Crystal record: InPbO3 (P-31m)

This crystal was built from AlGeO3 (P-31m) by replacing Ge by Pb, then replacing Al by In.

How was it computed?
r2SCAN: meta-GGA DFT (our DFT code), gave the structure
PBEsol: plane-wave DFT (our DFT code), relaxed for itself
PBE0-1/3+SOC: hybrid DFT (our DFT code), relaxed for itself
MACE-MPA-0: machine-learned potential, relaxed for itself

Computing times, on virtual CPUs of a shared AMD EPYC server
Method | k-points | One run
r2SCAN (our DFT code) | 6×6×4 | 32 s on 1 CPU
r2SCAN (VASP) | 6×6×4 | not given
PBEsol (our DFT code) | 6×6×4 | 17 s on 1 CPU
LAK (VASP) | 6×6×4 | not given
TASK (VASP) | 6×6×4 | not given
PBE0-1/3+SOC (our DFT code) | 4×4×3 | 2.5 min on 4 CPUs
MACE-MPA-0 | n/a | under 1 s on 1 CPU
One run is the wall time to compute the 10-atom cell from scratch, at fixed geometry with those k-points, plus any analysis of its bands, orbitals and charges, which differs between methods. Semilocal runs correct the energies, forces and stresses of PBE0-1/3+SOC (our DFT code) for a coarse k-mesh, and a single run's time leaves them out.

PBE0-1/3 is a global hybrid on PBE, with a third of exact exchange in place of PBE0's quarter.

Where are the atoms?
data_InPbO3
_symmetry_space_group_name_H-M 'P-31m'
_symmetry_Int_Tables_number 162
_cell_length_a 5.58
_cell_length_b 5.58
_cell_length_c 6.856
_cell_angle_alpha 90
_cell_angle_beta 90
_cell_angle_gamma 120
loop_
_atom_site_label
_atom_site_fract_x
_atom_site_fract_y
_atom_site_fract_z
O1 0 0.3491 0.1704
In1 0.3333 0.6667 0
Pb1 0 0 0.2835

In has 6 O at 2.16 Å; Pb has 3 O at 2.10 Å.

What does the calculation predict?
Property | r2SCAN | PBEsol | PBE0-1/3+SOC | MACE-MPA-0
Formation energy (eV/atom) | −1.273 | −1.131 | n/a | −1.264
Volume per atom (Å³) | 18.49 | 18.47 | 17.84 | 19.25
Bulk modulus (GPa) | n/a | 61 | n/a | 49
Shear modulus (GPa) | n/a | 19 | n/a | 24
Debye temperature from elasticity (K) | n/a | 216 | n/a | 238
Highest TO phonon at Γ (cm⁻¹) | 630 | 605 | n/a | 488

It has no band gap in r2SCAN.

What is known of its stability?
At 0 K, r2SCAN finds no imaginary vibration at the zone centre, though MACE-MPA-0 finds it unstable, with imaginary vibration at the zone centre (down to 52i cm⁻¹).